Relaxed structures: CoNiCu2

In CoNiCu2, every Ni atom was replaced by Ti or Pt. Each began in the structure of CoNiCu2, and the atoms and the lattice relaxed within its symmetry.

CoTiCu2 (Pmmm), spin-polarized, relaxed in PBEsol (VASP):
{"group": "Pmmm", "cell": {"a": 2.554, "b": 3.872, "c": 4.82}, "sites": [["Co", "1h", 0.5, 0.5, 0.5], ["Cu", "2q", 0, 0, 0.2599], ["Ti", "1f", 0.5, 0.5, 0]]}

CoTiCu2 (Pmmm), held on the lattice of CoNiCu2, spin-polarized, relaxed in PBEsol (VASP):
{"group": "Pmmm", "cell": {"a": 2.451, "b": 3.599, "c": 4.927}, "sites": [["Co", "1h", 0.5, 0.5, 0.5], ["Cu", "2q", 0, 0, 0.264], ["Ti", "1f", 0.5, 0.5, 0]]}
